Relaxed structures: LaRhGe2

Films of LaRhGe2 with (001) faces were cut to different thicknesses. Each has the bulk's composition, and bare surfaces. The in-plane lattice was held at the bulk's, and all atoms relaxed.

LaRhGe2 (Cmcm), relaxed in r2SCAN+D3(BJ)-ATM:
{"group": "Cmcm", "cell": {"a": 4.38, "b": 17.237, "c": 4.336}, "sites": [["Ge", "4c", 0, 0.2499, 0.25], ["Ge", "4c", 0, 0.459, 0.75], ["La", "4c", 0, 0.108, 0.75], ["Rh", "4c", 0, 0.3193, 0.75]]}

The (001) surface of LaRhGe2 (Cmcm), 4.3 Å film, relaxed in r2SCAN:
8
Lattice="4.4001 0 0 -2.2 8.6412 0 0 0 15.1647" pbc="T T F"
Ge 0 4.315 6.428
Ge 2.2 0.63 6.535
Rh 2.2 3.085 6.584
La 2.2 6.763 6.654
La 0 1.878 8.51
Rh 0 5.556 8.58
Ge 0 8.012 8.63
Ge 2.2 4.326 8.736

The (001) surface of LaRhGe2 (Cmcm), 4.3 Å film, relaxed in PBEsol:
8
Lattice="4.3385 0 0 -2.1692 8.5761 0 0 0 15.1647" pbc="T T F"
Ge 0 4.298 6.438
Ge 2.169 0.61 6.519
Rh 2.169 3.062 6.559
La 2.169 6.713 6.707
La 0 1.863 8.458
Rh 0 5.514 8.606
Ge 0 7.966 8.646
Ge 2.169 4.278 8.726

The (001) surface of LaRhGe2 (Cmcm), 4.3 Å film, relaxed in r2SCAN+D3(BJ)-ATM:
8
Lattice="4.3809 0 0 -2.1904 8.6176 0 0 0 15.1647" pbc="T T F"
Ge 0 4.306 6.429
Ge 2.19 0.624 6.532
Rh 2.19 3.074 6.581
La 2.19 6.747 6.645
La 0 1.87 8.52
Rh 0 5.543 8.584
Ge 0 7.994 8.632
Ge 2.19 4.311 8.736

The (001) surface of LaRhGe2 (Cmcm), 6.5 Å film, relaxed in r2SCAN:
12
Lattice="4.4001 0 0 -2.2 8.6412 0 0 0 17.3293" pbc="T T F"
Ge 0 4.298 6.431
Ge 2.2 0.65 6.526
Rh 2.2 3.109 6.564
La 2.2 6.79 6.623
La 0 1.866 8.665
Ge 2.2 4.314 8.665
Rh 0 5.569 8.665
Ge 0 8.03 8.665
La 2.2 6.79 10.706
Ge 2.2 0.65 10.804
Rh 2.2 3.109 10.765
Ge 0 4.298 10.898

The (001) surface of LaRhGe2 (Cmcm), 6.5 Å film, relaxed in PBEsol:
12
Lattice="4.3385 0 0 -2.1692 8.5761 0 0 0 17.3293" pbc="T T F"
Ge 0 4.271 6.432
Ge 2.169 0.641 6.519
Rh 2.169 3.077 6.568
La 2.169 6.734 6.655
La 0 1.859 8.665
Ge 2.169 4.282 8.665
Rh 0 5.535 8.665
Ge 0 7.981 8.665
La 2.169 6.734 10.674
Ge 2.169 0.641 10.811
Rh 2.169 3.077 10.761
Ge 0 4.271 10.897

The (001) surface of LaRhGe2 (Cmcm), 6.5 Å film, relaxed in r2SCAN+D3(BJ)-ATM:
12
Lattice="4.3809 0 0 -2.1904 8.6176 0 0 0 17.3293" pbc="T T F"
Ge 0 4.29 6.43
Ge 2.19 0.644 6.527
Rh 2.19 3.098 6.563
La 2.19 6.776 6.619
La 0 1.86 8.665
Ge 2.19 4.3 8.665
Rh 0 5.553 8.665
Ge 0 8.008 8.665
La 2.19 6.776 10.71
Ge 2.19 0.644 10.802
Rh 2.19 3.098 10.766
Ge 0 4.29 10.899

The (001) surface of LaRhGe2 (Cmcm), 8.7 Å film, relaxed in r2SCAN:
16
Lattice="4.4001 0 0 -2.2 8.6412 0 0 0 19.494" pbc="T T F"
Ge 0 4.237 6.4
Ge 2.2 0.596 6.54
Rh 2.2 3.056 6.525
La 2.2 6.758 6.633
La 0 1.869 8.629
Rh 0 5.509 8.612
Ge 2.2 4.267 8.656
Ge 0 7.96 8.68
Ge 2.2 0.681 10.814
Ge 0 4.374 10.838
Rh 2.2 3.132 10.881
La 2.2 6.772 10.865
La 0 1.883 12.861
Rh 0 5.585 12.969
Ge 0 8.045 12.954
Ge 2.2 4.404 13.094

The (001) surface of LaRhGe2 (Cmcm), 8.7 Å film, relaxed in PBEsol:
16
Lattice="4.3385 0 0 -2.1692 8.5761 0 0 0 19.494" pbc="T T F"
Ge 0 4.223 6.411
Ge 2.169 0.595 6.535
Rh 2.169 3.033 6.535
La 2.169 6.703 6.673
La 0 1.865 8.637
Rh 0 5.483 8.619
Ge 2.169 4.237 8.668
Ge 0 7.913 8.683
Ge 2.169 0.663 10.811
Ge 0 4.339 10.826
Rh 2.169 3.093 10.875
La 2.169 6.711 10.857
La 0 1.873 12.821
Rh 0 5.543 12.959
Ge 0 7.981 12.959
Ge 2.169 4.353 13.083

The (001) surface of LaRhGe2 (Cmcm), 8.7 Å film, relaxed in r2SCAN+D3(BJ)-ATM:
16
Lattice="4.3809 0 0 -2.1904 8.6176 0 0 0 19.494" pbc="T T F"
Ge 0 4.232 6.402
Ge 2.19 0.592 6.545
Rh 2.19 3.047 6.524
La 2.19 6.744 6.633
La 0 1.863 8.634
Rh 0 5.495 8.618
Ge 2.19 4.255 8.655
Ge 0 7.939 8.684
Ge 2.19 0.678 10.81
Ge 0 4.363 10.839
Rh 2.19 3.122 10.876
La 2.19 6.755 10.86
La 0 1.874 12.861
Ge 0 8.025 12.949
Rh 0 5.571 12.97
Ge 2.19 4.385 13.092
